Relaxed structures: Sr2TiRuO6

Hydrostatic pressure was applied to Sr2TiRuO6. The atoms and the lattice relaxed at each pressure.

Sr2TiRuO6 (P4/mmm), at 2 GPa, spin-polarized, relaxed in PBE:
{"group": "P4/mmm", "cell": {"a": 3.913, "c": 7.908}, "sites": [["O", "2e", 0, 0.5, 0.5], ["O", "2f", 0, 0.5, 0], ["O", "2g", 0, 0, 0.2459], ["Ru", "1b", 0, 0, 0.5], ["Sr", "2h", 0.5, 0.5, 0.2452], ["Ti", "1a", 0, 0, 0]]}

Sr2TiRuO6 (P4/mmm), at 4 GPa, spin-polarized, relaxed in PBE:
{"group": "P4/mmm", "cell": {"a": 3.899, "c": 7.878}, "sites": [["O", "2e", 0, 0.5, 0.5], ["O", "2f", 0, 0.5, 0], ["O", "2g", 0, 0, 0.2459], ["Ru", "1b", 0, 0, 0.5], ["Sr", "2h", 0.5, 0.5, 0.2452], ["Ti", "1a", 0, 0, 0]]}

Sr2TiRuO6 (P4/mmm), at 6 GPa, spin-polarized, relaxed in PBE:
{"group": "P4/mmm", "cell": {"a": 3.886, "c": 7.85}, "sites": [["O", "2e", 0, 0.5, 0.5], ["O", "2f", 0, 0.5, 0], ["O", "2g", 0, 0, 0.2459], ["Ru", "1b", 0, 0, 0.5], ["Sr", "2h", 0.5, 0.5, 0.2453], ["Ti", "1a", 0, 0, 0]]}
